Hexagonal Lu5Co4Ni15C6 from first principles

The starting structure is that of Lu5Ni19B6 (P6/mmm), with the Ni on one of its sites replaced by Co, and B replaced by C.

Method
VASP relaxed the atoms and the lattice in PBE, with PBE PAW potentials (C, Co, Ni_pv, Lu_3), a 520 eV cutoff, Gaussian smearing of 0.1 eV and 6×6×2 k-points along the computed cell's own vectors. The spins are collinear and spin–orbit coupling is left out, so no moment has an orbital part. An atom's moment is the part within a sphere round it, so the atoms' moments needn't add up to the cell's. In a test, such moments on V to Ni lay typically 0.2 to 0.4 μB from measured ordered moments. In a test, a search of spin orders like the one below ended with antiparallel spins for three in four known antiferromagnets, and with parallel ones for seven in eight ferromagnets.

Computing times, on virtual CPUs of a shared server
Method | k-points | Work | Runs | Total CPU time
PBE (VASP) | 6×6×2 | 1 cell of 30 atoms, relaxed | 7 | 14 h
A total includes any relaxation, mostly from another method's geometry, and further runs for band edges, spin states, other properties or references, whose cells and meshes can differ.

The PBE formation energy is against the pure elements, each relaxed by the same method, and has no fitted corrections. In a test on known compounds, such values lay typically 0.05 eV per atom from measured enthalpies, and over 0.18 in one case of ten. It doesn't show whether the crystal is stable against other compounds.

Structure
The crystal is hexagonal (P6/mmm). Its 30-atom cell in JSON:
{"lattice_angstrom": [[4.9424, 0.0, 0.0], [-2.4712, 4.2802, 0.0], [0.0, 0.0, 16.5172]], "species": ["C", "C", "C", "C", "C", "C", "Co", "Co", "Co", "Co", "Ni", "Ni", "Ni", "Ni", "Ni", "Ni", "Ni", "Ni", "Ni", "Ni", "Ni", "Ni", "Ni", "Ni", "Ni", "Lu", "Lu", "Lu", "Lu", "Lu"], "fractional": [[0.6667, 0.3333, 0.9123], [0.3333, 0.6667, 0.9123], [0.3333, 0.6667, 0.0877], [0.6667, 0.3333, 0.0877], [0.3333, 0.6667, 0.5], [0.6667, 0.3333, 0.5], [0.6667, 0.3333, 0.2941], [0.3333, 0.6667, 0.2941], [0.3333, 0.6667, 0.7059], [0.6667, 0.3333, 0.7059], [0.5, 0.0, 0.0], [0.5, 0.5, 0.0], [0.0, 0.5, 0.1704], [0.5, 0.0, 0.1704], [0.5, 0.5, 0.1704], [0.0, 0.5, 0.8296], [0.5, 0.0, 0.8296], [0.5, 0.5, 0.8296], [0.0, 0.5, 0.419], [0.5, 0.0, 0.419], [0.5, 0.5, 0.419], [0.0, 0.5, 0.581], [0.5, 0.0, 0.581], [0.5, 0.5, 0.581], [0.0, 0.5, 0.0], [0.0, 0.0, 0.7029], [0.0, 0.0, 0.2971], [0.0, 0.0, 0.9048], [0.0, 0.0, 0.0952], [0.0, 0.0, 0.5]]}

Spin moments in μB, in the same order of atoms:
PBE: −0.01 −0.01 0.01 0.01 0.00 0.00 1.38 1.38 −1.38 −1.38 0.00 0.00 0.07 0.07 0.07 −0.07 −0.07 −0.07 0.08 0.08 0.08 −0.08 −0.08 −0.08 0.00 0.11 −0.11 0.02 −0.02 0.00

Results
Net spin moment of the 30-atom cell: PBE gives 0.00 μB
Formation energy: PBE gives −0.140 eV/atom
Volume: PBE gives 11.65 Å³ per atom

In PBE the state given has antiparallel spins that cancel, and no gap or one of under 0.1 eV. Its spins started with sizes of 2.5 μB on Co. The crystal was first relaxed from a start with parallel spins, and two other patterns of signs were then tried at that geometry. The lower lay 4 meV per atom of Co below the first state, so it was relaxed in its turn and is the one given. The first had parallel spins, with a net moment of 6.03 μB for this cell. So small a difference leaves the true order open. The relaxation kept the symmetry of the atoms and their starting spins. Any distortions of under 0.02 Å were then averaged out.